Relaxed structures from a DFT study of interstitial C in ZrO2 (Pca21)

They can include metastable forms and reference structures, such as a clean host or a free molecule. Learned potentials proposed many of the starting structures, and made any amorphous part.

A periodic cell (CO128Zr64, charge +4), relaxed in r2SCAN:
193
Lattice="0 10.1442 10.1948 0 10.1442 -10.1948 -10.5722 10.1442 0" pbc="T T T"
O -1.208 10.371 -8.928
O -3.878 15.013 -8.912
O -6.513 15.41 -8.92
O -9.19 20.148 -8.909
O -1.916 13.006 -8.353
O -7.254 18.14 -8.323
Zr -0.207 8.924 -7.661
Zr -2.83 11.295 -7.645
Zr -5.468 14.025 -7.637
Zr -8.097 16.381 -7.646
O -1.411 10.333 -6.368
O -4.103 15.023 -6.35
O -6.739 15.374 -6.385
O -1.542 15.423 -6.29
O -9.35 20.012 -6.341
O -6.693 20.355 -6.266
O -3.39 17.446 -5.868
O -8.655 22.426 -5.855
O -0.729 7.935 -5.841
O -3.368 12.315 -5.831
O -6.01 13.022 -5.777
O -0.776 13.02 -5.763
O -8.638 17.348 -5.779
O -6.016 18.046 -5.819
Zr -2.486 8.956 -5.092
Zr -5.128 11.314 -5.109
Zr -7.785 14.03 -5.098
Zr -10.437 16.376 -5.107
Zr -5.134 16.39 -5.1
Zr -10.413 21.457 -5.068
Zr -2.565 13.977 -5.003
Zr -7.771 18.995 -5
O -6.517 15.398 -3.862
O -1.218 5.254 -3.8
O -3.881 9.949 -3.811
O -1.232 10.343 -3.814
O -6.521 10.357 -3.797
O -9.176 15.016 -3.807
O -3.866 15.056 -3.795
O -1.217 15.382 -3.791
O -9.156 20.105 -3.812
O -3.849 20.102 -3.812
O -6.487 20.455 -3.782
O -9.139 25.166 -3.827
O -1.93 7.959 -3.272
O -4.558 12.356 -3.312
O -9.86 17.43 -3.287
O -4.566 17.41 -3.266
O -1.914 18.082 -3.295
O -9.858 22.485 -3.293
O -7.195 23.139 -3.32
O -1.956 13.026 -3.213
O -7.203 18.095 -3.218
O -7.25 13.096 -3.14
Zr -0.166 8.989 -2.569
Zr -5.388 14.06 -2.618
Zr -8.134 16.42 -2.593
Zr -0.162 3.871 -2.542
Zr -2.799 6.258 -2.549
Zr -5.46 8.957 -2.538
Zr -8.09 11.33 -2.538
Zr -2.818 11.308 -2.532
Zr -0.154 14.025 -2.526
Zr -2.79 16.411 -2.527
Zr -5.41 19.105 -2.522
Zr -8.079 21.464 -2.539
O -6.619 15.505 -1.381
O -1.409 5.253 -1.256
O -4.068 9.939 -1.259
O -1.428 10.319 -1.268
O -4.054 15.017 -1.256
O -1.415 15.407 -1.251
O -9.353 20.094 -1.269
O -4.046 20.114 -1.264
O -6.703 20.481 -1.256
O -9.344 25.176 -1.272
O -6.71 10.342 -1.23
O -9.319 15.049 -1.236
O -0.694 2.873 -0.686
O -3.347 7.252 -0.713
O -6.003 7.958 -0.703
O -0.719 7.961 -0.743
O -8.658 12.348 -0.674
O -3.367 12.308 -0.703
O -5.965 13.031 -0.748
O -0.71 13.021 -0.704
O -8.653 17.392 -0.72
O -3.357 17.412 -0.714
O -5.977 18.12 -0.676
O -0.711 18.107 -0.725
O -8.642 22.474 -0.729
O -3.344 22.478 -0.721
O -5.996 23.167 -0.736
O -8.635 27.549 -0.72
Zr -7.609 14.092 -0.336
Zr -10.454 11.252 -0.113
Zr -2.491 3.886 -0.005
Zr -5.131 6.231 -0.026
Zr -7.766 8.935 0.01
Zr -2.505 8.97 0.003
Zr -5.109 11.295 0.007
Zr -2.48 14.025 -0.003
Zr -5.105 16.415 0.009
Zr -10.47 16.479 -0.05
Zr -7.764 19.113 -0.02
Zr -2.482 19.111 -0.016
Zr -10.413 21.462 0.009
Zr -5.131 21.48 0.01
Zr -7.771 24.169 0.004
Zr -10.413 26.535 -0.001
O -6.574 15.268 1.208
O -1.255 5.297 1.301
O -3.871 9.967 1.291
O -6.507 10.347 1.349
O -1.222 10.311 1.281
O -9.153 14.508 1.339
O -3.854 15.038 1.295
O -1.222 15.403 1.292
O -9.162 20.046 1.288
O -3.866 20.079 1.281
O -6.515 20.469 1.286
O -9.156 25.164 1.281
C -8.829 13.316 1.705
O -4.596 7.259 1.8
O -1.912 7.939 1.805
O -4.683 12.361 1.814
O -7.596 12.969 1.798
O -1.966 13.02 1.833
O -9.83 17.225 1.819
O -7.223 18.094 1.823
O -1.958 18.115 1.816
O -9.869 22.451 1.838
O -4.574 22.466 1.837
O -7.225 23.158 1.828
O -9.868 27.55 1.829
O -4.608 17.367 1.853
O -9.757 12.464 1.951
Zr -2.877 6.294 2.536
Zr -0.166 8.932 2.54
Zr -0.171 14.016 2.544
Zr -5.439 19.109 2.54
Zr -8.098 21.458 2.548
Zr -5.424 8.92 2.581
Zr -2.814 11.333 2.561
Zr -5.369 14.093 2.586
Zr -2.791 16.405 2.558
Zr -0.472 4.028 2.742
Zr -8.041 10.992 2.723
Zr -8.036 16.514 2.684
O -4.083 9.976 3.841
O -1.425 10.304 3.803
O -9.41 15.035 3.797
O -4.076 15.033 3.84
O -6.719 15.348 3.817
O -1.438 15.385 3.84
O -9.356 20.074 3.831
O -4.063 20.081 3.827
O -6.699 20.466 3.833
O -9.371 25.149 3.83
O -6.062 12.94 4.246
O -6.033 18.062 4.342
O -0.706 7.927 4.355
O -3.375 12.349 4.362
O -0.717 13.007 4.379
O -8.632 17.409 4.406
O -3.359 17.402 4.388
O -8.628 22.448 4.403
Zr -2.486 8.96 5.089
Zr -5.122 11.328 5.127
Zr -7.782 13.991 5.113
Zr -2.47 14.02 5.116
Zr -5.123 16.42 5.127
Zr -7.758 19.145 5.117
Zr -10.409 21.462 5.093
Zr -10.43 16.405 5.154
O -1.22 10.324 6.362
O -3.855 15.034 6.38
O -6.505 15.38 6.361
O -9.15 20.096 6.383
O -4.556 12.347 6.901
O -1.916 13.03 6.938
O -9.853 17.394 6.926
O -4.58 17.403 6.937
O -7.21 18.098 6.921
O -9.864 22.458 6.952
Zr -0.161 8.946 7.621
Zr -2.807 11.335 7.634
Zr -5.439 14.036 7.644
Zr -8.076 16.389 7.643
O -1.401 10.335 8.901
O -4.051 15.017 8.923
O -6.7 15.397 8.915
O -9.34 20.087 8.911

A periodic cell (CO128Zr64), relaxed in r2SCAN:
193
Lattice="0 10.1442 10.1948 0 10.1442 -10.1948 -10.5722 10.1442 0" pbc="T T T"
O -1.216 10.324 -8.924
O -3.862 15.017 -8.932
O -6.507 15.393 -8.939
O -9.146 20.097 -8.914
O -1.932 13.019 -8.378
O -7.215 18.088 -8.368
Zr -0.173 8.954 -7.658
Zr -2.806 11.318 -7.663
Zr -5.446 14.027 -7.668
Zr -8.096 16.398 -7.667
O -1.429 10.328 -6.372
O -4.061 15.02 -6.391
O -6.709 15.406 -6.408
O -9.359 20.1 -6.374
O -0.715 7.958 -5.824
O -3.346 12.33 -5.843
O -5.983 13.048 -5.822
O -0.709 13.025 -5.818
O -8.638 17.405 -5.83
O -3.337 17.394 -5.826
O -6.001 18.102 -5.818
O -8.644 22.477 -5.835
Zr -5.106 16.418 -5.158
Zr -2.492 8.957 -5.103
Zr -5.119 11.333 -5.111
Zr -7.786 14.038 -5.146
Zr -2.477 14.015 -5.114
Zr -10.417 16.401 -5.115
Zr -7.775 19.105 -5.096
Zr -10.414 21.47 -5.103
O -3.87 15.048 -3.861
O -6.527 15.455 -3.894
O -1.221 5.262 -3.827
O -3.862 9.974 -3.818
O -6.484 10.341 -3.807
O -1.227 10.338 -3.826
O -9.149 15.032 -3.831
O -1.224 15.397 -3.822
O -9.15 20.107 -3.827
O -3.857 20.084 -3.798
O -6.494 20.475 -3.824
O -9.148 25.169 -3.821
O -1.938 7.96 -3.275
O -4.55 12.379 -3.315
O -7.209 13.036 -3.343
O -1.938 13.031 -3.263
O -9.868 17.418 -3.29
O -4.587 17.394 -3.286
O -7.232 18.115 -3.266
O -1.934 18.092 -3.256
O -9.866 22.472 -3.276
O -7.229 23.171 -3.275
Zr -5.448 14.113 -2.74
Zr -0.166 3.89 -2.559
Zr -2.817 6.258 -2.564
Zr -0.161 8.979 -2.569
Zr -0.158 14.028 -2.558
Zr -8.112 16.421 -2.569
Zr -2.808 16.409 -2.553
Zr -5.446 19.1 -2.553
Zr -8.081 21.468 -2.555
Zr -5.444 8.962 -2.537
Zr -8.063 11.343 -2.534
Zr -2.815 11.328 -2.542
O -1.439 5.263 -1.276
O -4.021 9.922 -1.27
O -6.72 10.286 -1.255
O -1.402 10.343 -1.277
O -4.1 14.954 -1.301
O -9.387 15.074 -1.283
O -6.714 15.356 -1.338
O -1.435 15.401 -1.278
O -9.345 20.09 -1.277
O -4.07 20.084 -1.265
O -6.708 20.463 -1.272
O -9.359 25.173 -1.276
O -6.029 12.805 -1.009
O -0.697 2.892 -0.722
O -3.341 7.243 -0.714
O -5.984 7.939 -0.712
O -0.703 7.963 -0.747
O -3.323 12.29 -0.664
O -8.615 12.377 -0.718
O -0.701 13.033 -0.716
O -8.636 17.394 -0.716
O -3.367 17.367 -0.728
O -6.006 18.066 -0.721
O -0.714 18.095 -0.721
O -8.637 22.471 -0.732
O -3.347 22.469 -0.727
O -5.997 23.165 -0.728
O -8.643 27.551 -0.732
Zr -2.484 3.883 -0.017
Zr -5.124 6.241 -0.01
Zr -7.764 8.949 -0.004
Zr -2.455 8.946 -0.022
Zr -10.407 11.341 0
Zr -2.466 14.023 -0.011
Zr -7.846 14.151 0.03
Zr -5.159 16.349 -0.011
Zr -10.444 16.416 -0.005
Zr -7.764 19.099 0.002
Zr -2.492 19.088 -0.011
Zr -10.404 21.462 -0.009
Zr -5.121 21.466 -0.009
Zr -7.77 24.173 -0.014
Zr -10.414 26.538 -0.01
C -5.671 13.349 0.116
Zr -5.023 11.231 0.161
O -1.232 5.256 1.274
O -3.825 9.896 1.311
O -6.512 10.31 1.309
O -1.208 10.321 1.285
O -9.201 15.049 1.289
O -3.872 15.021 1.266
O -1.226 15.395 1.268
O -6.624 15.585 1.31
O -9.15 20.109 1.27
O -3.857 20.091 1.275
O -6.496 20.487 1.273
O -9.152 25.169 1.267
O -4.586 7.233 1.849
O -1.917 7.936 1.809
O -9.863 12.332 1.832
O -7.257 13.03 1.785
O -1.957 13.029 1.841
O -9.867 17.419 1.817
O -4.587 17.398 1.814
O -1.941 18.09 1.82
O -9.868 22.475 1.819
O -4.577 22.471 1.817
O -7.226 23.17 1.822
O -9.87 27.549 1.814
O -7.261 18.177 1.877
O -4.579 12.146 2.17
Zr -0.175 3.888 2.546
Zr -2.796 6.245 2.529
Zr -5.464 13.992 2.466
Zr -0.165 14.026 2.538
Zr -2.815 16.392 2.541
Zr -5.448 19.097 2.54
Zr -8.085 21.463 2.538
Zr -5.44 8.939 2.574
Zr -0.153 8.96 2.553
Zr -8.102 11.301 2.554
Zr -2.756 11.313 2.615
Zr -8.101 16.441 2.57
O -1.427 5.246 3.823
O -6.717 10.318 3.834
O -9.357 15.034 3.826
O -4.069 14.986 3.797
O -6.7 15.37 3.807
O -1.422 15.402 3.818
O -9.34 20.094 3.833
O -4.067 20.093 3.828
O -6.699 20.488 3.834
O -9.36 25.176 3.812
O -4.041 9.901 3.863
O -1.392 10.307 3.857
O -0.708 7.937 4.374
O -6 13.02 4.367
O -0.696 13.019 4.369
O -8.632 17.405 4.415
O -3.353 17.388 4.367
O -5.994 18.084 4.369
O -8.639 22.478 4.351
O -3.277 12.269 4.5
Zr -2.477 8.951 5.112
Zr -5.111 11.331 5.07
Zr -7.758 14.029 5.083
Zr -2.478 14.03 5.094
Zr -10.413 16.394 5.103
Zr -5.125 16.371 5.069
Zr -7.749 19.112 5.104
Zr -10.39 21.469 5.108
O -1.204 10.324 6.387
O -3.865 15.024 6.36
O -6.505 15.402 6.362
O -9.123 20.113 6.39
O -4.59 12.32 6.935
O -1.929 13.036 6.944
O -9.872 17.404 6.934
O -4.579 17.406 6.914
O -7.217 18.102 6.93
O -9.848 22.484 6.926
Zr -2.806 11.325 7.635
Zr -5.453 14.024 7.633
Zr -8.09 16.399 7.632
Zr -0.15 8.969 7.658
O -1.433 10.327 8.928
O -4.074 15.021 8.909
O -6.717 15.397 8.911
O -9.357 20.127 8.933

A periodic cell (CO128Zr64, charge -2), relaxed in r2SCAN:
193
Lattice="0 10.1442 10.1948 0 10.1442 -10.1948 -10.5722 10.1442 0" pbc="T T T"
O -6.549 15.34 -9.087
O -1.211 10.332 -8.922
O -3.864 15.077 -8.933
O -9.14 20.114 -8.928
O -1.93 13.032 -8.374
O -7.225 18.153 -8.391
Zr -0.151 8.956 -7.654
Zr -8.063 16.387 -7.677
Zr -2.817 11.34 -7.644
Zr -5.469 14.098 -7.63
O -5.86 16.265 -7.067
O -1.419 10.328 -6.372
O -9.363 20.121 -6.377
O -3.935 14.908 -6.33
C -6.692 15.418 -6.329
O -6.004 12.904 -5.861
O -3.376 17.43 -5.888
O -8.659 17.471 -5.856
O -0.718 7.951 -5.842
O -3.312 12.273 -5.779
O -0.7 13.031 -5.833
O -8.644 22.482 -5.83
O -5.936 18.266 -5.613
Zr -2.475 8.96 -5.114
Zr -5.113 11.305 -5.099
Zr -2.466 14.022 -5.107
Zr -7.693 14.063 -5.108
Zr -10.39 16.407 -5.115
Zr -7.763 19.114 -5.083
Zr -10.413 21.469 -5.108
Zr -5.113 16.382 -5.048
O -1.206 5.251 -3.837
O -3.848 9.926 -3.802
O -6.498 10.313 -3.819
O -1.215 10.329 -3.816
O -9.138 15.039 -3.823
O -3.846 15.032 -3.794
O -1.212 15.395 -3.821
O -9.158 20.112 -3.812
O -3.861 20.099 -3.826
O -6.515 20.516 -3.795
O -9.148 25.177 -3.832
O -6.487 15.393 -3.7
O -1.916 7.936 -3.307
O -4.573 12.318 -3.266
O -1.932 13.014 -3.252
O -9.857 17.409 -3.27
O -1.937 18.093 -3.292
O -9.866 22.485 -3.287
O -7.235 23.177 -3.288
O -7.196 13.003 -3.25
O -4.559 17.415 -3.204
O -7.243 18.115 -3.222
Zr -0.151 3.894 -2.567
Zr -2.796 6.248 -2.588
Zr -5.443 8.945 -2.556
Zr -8.084 11.324 -2.553
Zr -0.166 14.025 -2.554
Zr -5.462 19.115 -2.557
Zr -0.169 8.95 -2.548
Zr -2.806 11.313 -2.545
Zr -5.436 14.008 -2.511
Zr -8.083 16.387 -2.538
Zr -2.804 16.404 -2.535
Zr -8.094 21.475 -2.548
O -1.427 5.254 -1.285
O -4.086 9.947 -1.256
O -6.713 10.332 -1.263
O -1.451 10.304 -1.254
O -9.359 15.025 -1.27
O -4.067 15.032 -1.251
O -1.425 15.395 -1.268
O -9.369 20.085 -1.265
O -4.08 20.112 -1.268
O -6.728 20.469 -1.259
O -9.359 25.178 -1.29
O -6.72 15.397 -1.219
O -3.342 7.267 -0.827
O -6.016 7.929 -0.775
O -6.001 23.147 -0.791
O -0.708 2.884 -0.73
O -0.714 7.943 -0.724
O -8.634 12.329 -0.725
O -3.356 12.338 -0.731
O -5.99 13.021 -0.69
O -0.71 13.017 -0.723
O -8.638 17.396 -0.706
O -3.34 17.399 -0.694
O -5.988 18.1 -0.713
O -0.717 18.093 -0.745
O -8.661 22.46 -0.744
O -3.344 22.48 -0.731
O -8.638 27.549 -0.739
Zr -2.483 3.891 -0.009
Zr -5.118 6.248 -0.048
Zr -2.516 8.918 0.03
Zr -7.76 8.955 -0.002
Zr -10.411 11.33 -0.009
Zr -5.116 11.311 0.019
Zr -7.769 14.023 0.01
Zr -2.481 14.029 -0.001
Zr -10.414 16.401 -0.006
Zr -5.129 16.401 0.005
Zr -7.765 19.104 -0.001
Zr -2.483 19.111 -0.002
Zr -10.416 21.46 0.004
Zr -5.132 21.497 0.019
Zr -7.765 24.176 -0.045
Zr -10.405 26.544 -0.008
O -1.218 5.255 1.27
O -3.828 10.008 1.285
O -6.469 10.32 1.299
O -1.204 10.315 1.287
O -9.146 15.028 1.277
O -3.857 15.029 1.281
O -6.5 15.397 1.292
O -1.219 15.41 1.274
O -9.129 20.107 1.286
O -3.853 20.093 1.282
O -6.489 20.453 1.277
O -9.162 25.145 1.255
O -4.447 7.425 1.596
O -7.195 23.117 1.733
O -1.891 7.927 1.826
O -9.861 12.343 1.811
O -4.57 12.351 1.828
O -7.223 13.025 1.836
O -1.932 13.032 1.816
O -9.855 17.403 1.823
O -4.583 17.394 1.834
O -7.218 18.086 1.819
O -1.939 18.105 1.822
O -9.871 22.47 1.824
O -4.553 22.476 1.817
O -9.878 27.557 1.794
Zr -0.157 3.893 2.536
Zr -0.149 8.96 2.548
Zr -8.087 11.319 2.543
Zr -2.792 11.338 2.547
Zr -5.443 14.032 2.547
Zr -0.144 14.043 2.539
Zr -8.085 16.396 2.538
Zr -2.798 16.401 2.539
Zr -5.449 19.099 2.54
Zr -2.827 6.242 2.552
Zr -5.444 8.896 2.59
Zr -8.07 21.502 2.553
O -1.385 5.285 3.818
O -4.058 9.973 3.813
O -1.422 10.331 3.828
O -6.724 10.363 3.831
O -9.344 15.025 3.818
O -4.069 15.027 3.818
O -6.713 15.4 3.816
O -1.441 15.4 3.82
O -9.356 20.097 3.835
O -4.068 20.077 3.825
O -6.72 20.438 3.819
O -9.408 25.196 3.819
O -8.65 22.494 4.349
O -0.708 7.961 4.382
O -3.358 12.336 4.371
O -5.989 13.032 4.38
O -0.721 13.017 4.363
O -8.642 17.402 4.363
O -3.348 17.403 4.368
O -6.001 18.084 4.362
Zr -2.483 8.964 5.081
Zr -5.134 11.313 5.084
Zr -7.77 14.031 5.081
Zr -2.477 14.027 5.08
Zr -10.411 16.396 5.084
Zr -5.125 16.397 5.073
Zr -7.771 19.1 5.084
Zr -10.392 21.484 5.083
O -6.504 15.401 6.337
O -1.218 10.334 6.37
O -3.86 15.02 6.356
O -9.141 20.102 6.374
O -4.57 12.331 6.903
O -1.93 13.027 6.917
O -9.869 17.413 6.91
O -4.581 17.394 6.894
O -7.221 18.092 6.9
O -9.86 22.476 6.922
Zr -0.164 8.963 7.631
Zr -2.811 11.331 7.634
Zr -5.455 14.029 7.608
Zr -8.091 16.402 7.621
O -6.715 15.386 8.842
O -1.431 10.331 8.918
O -4.067 15.015 8.904
O -9.365 20.1 8.92

A periodic cell (CO128Zr64, charge -1, atomic moments summing to 0.7 μB), relaxed in r2SCAN:
193
Lattice="0 10.1442 10.1948 0 10.1442 -10.1948 -10.5722 10.1442 0" pbc="T T T"
O -1.229 10.325 -8.922
O -3.864 15.028 -8.936
O -6.508 15.401 -8.939
O -9.164 20.09 -8.908
O -1.942 13.032 -8.377
O -7.216 18.104 -8.368
Zr -0.172 8.96 -7.659
Zr -2.807 11.321 -7.669
Zr -5.446 14.031 -7.673
Zr -8.096 16.407 -7.67
O -1.432 10.328 -6.37
O -4.066 15.026 -6.399
O -6.709 15.412 -6.412
O -9.364 20.097 -6.362
O -3.343 12.333 -5.859
O -0.716 7.954 -5.826
O -5.983 13.049 -5.837
O -0.704 13.026 -5.815
O -8.636 17.406 -5.829
O -3.332 17.394 -5.823
O -5.999 18.107 -5.827
O -8.645 22.444 -5.755
Zr -7.781 14.042 -5.153
Zr -5.107 16.424 -5.16
Zr -2.492 8.955 -5.104
Zr -5.117 11.333 -5.119
Zr -2.475 14.013 -5.117
Zr -10.416 16.4 -5.114
Zr -7.77 19.103 -5.09
Zr -10.42 21.47 -5.088
O -3.856 15.059 -3.878
O -6.526 15.452 -3.894
O -1.224 5.262 -3.83
O -3.863 9.966 -3.829
O -6.477 10.344 -3.803
O -1.228 10.325 -3.819
O -9.149 15.027 -3.839
O -1.218 15.399 -3.821
O -9.149 20.096 -3.816
O -3.853 20.086 -3.798
O -6.492 20.471 -3.814
O -9.145 25.165 -3.821
O -4.527 12.384 -3.36
O -7.209 13.03 -3.367
O -1.938 7.955 -3.274
O -1.93 13.029 -3.27
O -9.869 17.407 -3.285
O -4.583 17.4 -3.294
O -7.231 18.106 -3.263
O -1.928 18.099 -3.26
O -7.238 23.178 -3.253
O -9.88 22.456 -3.243
Zr -5.434 14.101 -2.735
Zr -0.162 3.898 -2.558
Zr -2.82 6.258 -2.565
Zr -0.157 8.965 -2.556
Zr -8.102 16.398 -2.56
Zr -2.805 16.403 -2.557
Zr -8.084 21.467 -2.55
Zr -5.439 8.966 -2.532
Zr -2.814 11.322 -2.546
Zr -8.044 11.355 -2.521
Zr -0.159 14.026 -2.55
Zr -5.446 19.089 -2.541
O -1.433 5.262 -1.279
O -4.025 9.93 -1.284
O -6.718 10.289 -1.255
O -1.396 10.337 -1.278
O -4.06 14.979 -1.338
O -9.369 15.058 -1.291
O -6.7 15.375 -1.327
O -1.427 15.403 -1.277
O -9.344 20.089 -1.27
O -4.072 20.09 -1.265
O -6.709 20.464 -1.266
O -9.353 25.175 -1.275
O -5.999 12.868 -1.083
O -0.692 2.893 -0.716
O -3.343 7.247 -0.714
O -5.988 7.946 -0.706
O -0.709 7.956 -0.737
O -8.599 12.336 -0.657
O -3.288 12.275 -0.688
O -0.697 13.043 -0.703
O -8.642 17.401 -0.724
O -3.369 17.379 -0.738
O -6.004 18.066 -0.71
O -0.712 18.096 -0.72
O -8.632 22.47 -0.72
O -3.343 22.47 -0.722
O -5.993 23.172 -0.72
O -8.642 27.554 -0.727
Zr -2.484 3.887 -0.015
Zr -5.124 6.25 -0.011
Zr -7.771 8.964 -0.001
Zr -2.471 8.963 -0.023
Zr -10.412 11.335 0.008
Zr -2.497 14.022 -0.016
Zr -5.153 16.312 -0.016
Zr -10.424 16.399 -0.013
Zr -7.761 19.092 0.007
Zr -2.5 19.083 -0.013
Zr -10.406 21.466 -0.012
Zr -5.123 21.467 -0.009
Zr -7.769 24.176 -0.014
Zr -10.415 26.535 -0.008
Zr -5.06 11.308 0.145
C -5.65 13.389 0.145
Zr -7.778 14.086 0.073
O -1.235 5.266 1.271
O -3.843 9.922 1.298
O -1.212 10.326 1.283
O -6.538 10.353 1.312
O -9.202 15.041 1.281
O -3.852 15.058 1.269
O -1.22 15.392 1.268
O -6.622 15.606 1.32
O -9.154 20.111 1.275
O -3.862 20.097 1.27
O -6.498 20.492 1.275
O -9.149 25.172 1.267
O -4.588 7.249 1.847
O -1.93 7.954 1.819
O -1.975 13.03 1.848
O -9.871 17.416 1.816
O -4.585 17.412 1.818
O -1.939 18.094 1.818
O -9.875 22.476 1.822
O -4.579 22.475 1.812
O -7.231 23.175 1.824
O -9.872 27.548 1.819
O -9.906 12.307 1.858
O -7.271 18.184 1.89
O -7.378 13.13 2.038
O -4.605 12.142 2.193
Zr -0.17 3.894 2.54
Zr -2.798 6.254 2.529
Zr -0.155 8.96 2.549
Zr -5.491 13.977 2.46
Zr -0.171 14.029 2.534
Zr -2.816 16.395 2.542
Zr -5.453 19.092 2.541
Zr -8.088 21.464 2.538
Zr -5.447 8.967 2.559
Zr -8.121 11.32 2.583
Zr -2.767 11.309 2.611
Zr -8.105 16.427 2.565
O -1.428 5.247 3.821
O -6.714 10.326 3.843
O -9.356 15.032 3.827
O -4.071 14.984 3.795
O -6.694 15.395 3.824
O -1.422 15.402 3.819
O -9.345 20.097 3.837
O -4.066 20.095 3.819
O -6.706 20.493 3.837
O -9.361 25.181 3.805
O -4.04 9.898 3.86
O -1.392 10.312 3.855
O -8.642 22.483 4.349
O -0.706 7.938 4.374
O -5.977 13.04 4.431
O -0.693 13.024 4.375
O -8.634 17.408 4.417
O -3.354 17.386 4.374
O -5.988 18.094 4.382
O -3.271 12.261 4.508
Zr -2.476 8.952 5.111
Zr -5.108 11.329 5.079
Zr -7.749 14.024 5.073
Zr -2.482 14.03 5.09
Zr -10.409 16.392 5.102
Zr -5.129 16.366 5.066
Zr -7.747 19.112 5.107
Zr -10.386 21.475 5.114
O -1.198 10.329 6.387
O -3.868 15.021 6.359
O -6.508 15.405 6.369
O -9.113 20.122 6.395
O -1.93 13.037 6.946
O -9.87 17.405 6.935
O -4.582 17.402 6.924
O -7.22 18.104 6.934
O -9.844 22.484 6.95
O -4.592 12.316 6.951
Zr -2.806 11.327 7.636
Zr -5.457 14.025 7.633
Zr -8.087 16.4 7.633
Zr -0.148 8.971 7.66
O -1.435 10.325 8.928
O -4.073 15.023 8.909
O -6.714 15.402 8.914
O -9.359 20.123 8.934
